Crystal record: HfVSe4 (Pc)

This crystal was derived from ZrVSe4 (Pc; itself made from ZrO2 by substitution) by replacing Zr by Hf.

How was it computed?
The geometry is from PBEsol (GPAW, 550 eV cutoff) under symmetry constraints. Single-point runs followed with SCAN (VASP). Values from the machine-learned potential MACE-MPA-0 follow a separate relaxation.

Computing times, on virtual CPUs of a shared server
Method | k-points | One run
PBEsol (GPAW) | 5×5×5 | 3.9 min on 8 CPUs
SCAN (VASP) | 5×5×5 | not given
HSE06 (VASP) | 3×3×3 | not given
MACE-MPA-0 | n/a | under 1 s on 1 CPU
One run is the wall time to compute the 12-atom cell from scratch, at fixed geometry with those k-points, plus any analysis of its bands, orbitals and charges, which differs between methods.

The density of states is a broadened average over interpolated bands, and can be 20% or more from the value at the Fermi level itself. The spins were started parallel, and another order may lie lower.

Where are the atoms?
The crystal is monoclinic (Pc). Its primitive cell in extended XYZ format, in Å:
12
Lattice="-6.2059 0 0.006 0 -6.327 0 1.0575 0 6.4446" pbc="T T T"
V -3.569 -4.343 5.159
V -4.098 -1.983 1.937
Se 0.487 -5.651 5.363
Se -0.042 -0.676 2.141
Se -3.602 -0.118 0.103
Se -2.19 -3.25 3.193
Se -3.073 -6.208 3.325
Se -1.661 -3.077 6.415
Se -4.982 -2.646 4.19
Se -5.511 -3.681 0.968
Hf -1.061 -1.18 4.566
Hf -1.59 -5.147 1.344

What is known of its stability?
At 0 K, MACE-MPA-0 finds no imaginary vibration at the zone centre.

What does the calculation predict?
Property | Method and value
Formation energy (eV/atom) | PBEsol gives −0.830, MACE-MPA-0 gives −0.804
Spin moment per atom (μB) | PBEsol gives 0.17, SCAN gives 0.17
Volume per atom (Å³) | PBEsol gives 21.09, MACE-MPA-0 gives 21.39
Bulk modulus (GPa) | MACE-MPA-0 gives 43
Density of states within 0.4 eV of E_F (states/eV per atom) | PBEsol gives 0.37, SCAN gives 0.26

It has no band gap in PBEsol, and the states at the Fermi level are mainly V d and Se p.